Relaxed structures: MoReS4

Sheets with different numbers of (010) layers were taken from layered MoReS4, stacked as in the bulk. Indices refer to the conventional cell of the ordered crystal (Pmmn). On the hexagonal axes of the simpler crystal in which Mo and Re aren't told apart, (010) is of the type {0001}. Each sheet stands free in vacuum, and its atoms and in-plane lattice relaxed.

MoReS4 (Pmmn), relaxed in rev-vdW-DF2 (Quantum ESPRESSO):
{"group": "Pmmn", "origin": 2, "cell": {"a": 3.132, "b": 12.32, "c": 5.484}, "sites": [["Mo", "2a", 0.25, 0.25, 0.5632], ["Re", "2b", 0.25, 0.75, 0.8988], ["S", "4e", 0.25, 0.1266, 0.9147], ["S", "4e", 0.25, 0.6169, 0.5853]]}

A sheet of MoReS4 (Pmmn), 1 layer, relaxed in r2SCAN+D3(BJ) (VASP):
6
Lattice="5.5417 0 0 0 3.1394 0 0 0 16.2796" pbc="T T F"
S 3.24 1.57 6.523
S 0.478 0 6.652
Mo 2.43 0 8.14
Re 4.97 1.57 8.14
S 0.478 0 9.627
S 3.24 1.57 9.756

A sheet of MoReS4 (Pmmn), 1 layer, relaxed in rev-vdW-DF2 (Quantum ESPRESSO):
6
Lattice="5.512 0 0 0 3.1114 0 0 0 16.2796" pbc="T T F"
S 3.223 1.556 6.487
S 0.478 0 6.633
Mo 2.423 0 8.14
Re 4.931 1.556 8.14
S 0.478 0 9.647
S 3.223 1.556 9.793

A sheet of MoReS4 (Pmmn), 2 layers, relaxed in r2SCAN+D3(BJ) (VASP):
12
Lattice="5.5208 0 0 0 3.1435 0 0 0 22.4272" pbc="T T F"
S 3.227 1.572 6.527
S 0.473 0 6.652
Mo 2.414 0 8.142
Re 4.957 1.572 8.14
S 0.47 0 9.638
S 3.229 1.572 9.756
S 2.292 0 12.671
S 5.05 1.572 12.789
Re 0.564 0 14.287
Mo 3.106 1.572 14.285
S 5.048 1.572 15.775
S 2.293 0 15.9

A sheet of MoReS4 (Pmmn), 2 layers, relaxed in rev-vdW-DF2 (Quantum ESPRESSO):
12
Lattice="5.4929 0 0 0 3.1268 0 0 0 22.4272" pbc="T T F"
S 3.21 1.563 6.485
S 0.469 0 6.619
Mo 2.403 0 8.128
Re 4.925 1.563 8.125
S 0.467 0 9.648
S 3.212 1.563 9.774
S 2.281 0 12.653
S 5.026 1.563 12.779
Re 0.568 0 14.302
Mo 3.09 1.563 14.299
S 5.024 1.563 15.808
S 2.283 0 15.942
